Crystal record: HgRuAs2 (R3m)

HgRuAs2 was built from PbRuAs2 (R3m; itself made from InP by substitution) by replacing Pb by Hg.

The geometry is from PBEsol (GPAW, 550 eV cutoff) under symmetry constraints.

Computing times, on virtual CPUs of a shared server
Method | k-points | One run
PBEsol (GPAW) | 10×10×10 | 2.2 min on 4 CPUs
r2SCAN+rVV10 (VASP) | 10×10×10 | not given
One run is the wall time to compute the 4-atom cell from scratch, at fixed geometry with those k-points, plus any analysis of its bands, orbitals and charges, which differs between methods.

A machine-learned potential finds that this structure, once disturbed, distorts and gains at least 175 meV per atom. The density of states is a broadened average over interpolated bands, and can be 20% or more from the value at the Fermi level itself. The Fermi velocity is from interpolated bands, which at times puts it 10 to 20% too low.

The crystal is trigonal (R3m). Its primitive cell in POSCAR format:
HgRuAs2
1.0
3.9943 0 0
-1.9972 -3.4592 0
0 2.3061 -6.7182
As Ru Hg
2 1 1
Direct
0.1376 0.2753 0.4129
0.6091 0.2181 0.8272
0.4953 0.9906 0.4859
0.008 0.016 0.024

Formation energy (eV/atom): PBEsol gives 0.302
Volume per atom (Å³): PBEsol gives 23.21
Density of states at E_F (states/eV per atom): PBEsol gives 0.81
Mean Fermi velocity (10⁵ m/s): PBEsol gives 3.7

It has no band gap in PBEsol, and the states at the Fermi level are mainly Ru d and As p. The machine-learned potential MACE-MPA-0 has no result, as it relaxes the parent to another structure.

In PBEsol it is unstable against its elements.